Computed properties of NiPdCu8In2 (Immm)

NiPdCu8In2 was built from PtCu4Zn (P6/mmm) by replacing Zn by In, then replacing Pt by Pd, then replacing 50% of the Pd by Ni in an ordered pattern.

Method
The geometry is from r2SCAN (our DFT code, 500 eV cutoff) under symmetry constraints. Values from the hybrid HSE06 (our DFT code) and the machine-learned potential PET-OMat-S follow a separate relaxation.

Computing times, on virtual CPUs of a shared AMD EPYC server
Method | k-points | One run
r2SCAN (our DFT code) | 9×9×9 | 1.8 min on 2 CPUs
r2SCAN (our DFT code, second run) | 9×9×9 | 75 s on 2 CPUs
HSEsol (our DFT code) | 9×9×9 | 81 s on 16 CPUs
HSE06 (our DFT code) | 9×9×9 | 71 s on 16 CPUs
PET-OMat-S | n/a | under 1 s on 1 CPU
One run is the wall time to compute the 12-atom cell from scratch, at fixed geometry with those k-points, plus any analysis of its bands, orbitals and charges, which differs between methods.

The properties listed below are for a state with no moment on Ni. HSE06 tends to make a metal's bands too wide and its moments too large, so a GGA is often nearer to measurement. The density of states is a broadened average over interpolated bands, and can be 20% or more from the value at the Fermi level itself.

Structure
The crystal is orthorhombic (Immm). Its primitive cell in extended XYZ format, in Å:
12
Lattice="2.0875 -3.6156 0 -4.1806 -0.0033 -5.2701 4.1806 0.0033 -5.2701" pbc="T T T"
Cu -2.107 -1.216 -4.057
Cu 2.105 -1.195 -4.035
Cu 4.194 -2.399 -6.483
Cu -0.018 -2.421 -6.505
Cu -0.018 -2.421 -4.035
Cu 4.194 -2.399 -4.057
Cu 2.105 -1.195 -6.505
Cu -2.107 -1.216 -6.483
In 0 0 -7.952
In 0 0 -2.588
Ni 0 0 0
Pd 0 0 -5.27

Stability
At 0 K, r2SCAN finds it unstable, with imaginary vibration at the zone centre (down to 30i cm⁻¹).

Properties
Method | Formation energy (eV/atom) | Volume per atom (Å³) | Density of states within 0.4 eV of E_F (states/eV per atom)
r2SCAN | −0.029 | 13.28 | 0.38
HSE06 | −0.079 | 13.67 | 0.28
PET-OMat-S | −0.021 | 13.71 | n/a

It has no band gap in r2SCAN. It has none in HSEsol or HSE06 either. Local-orbital vdW-DF2 in the program SIESTA disagrees on the volume per atom, giving 15.28 Å³.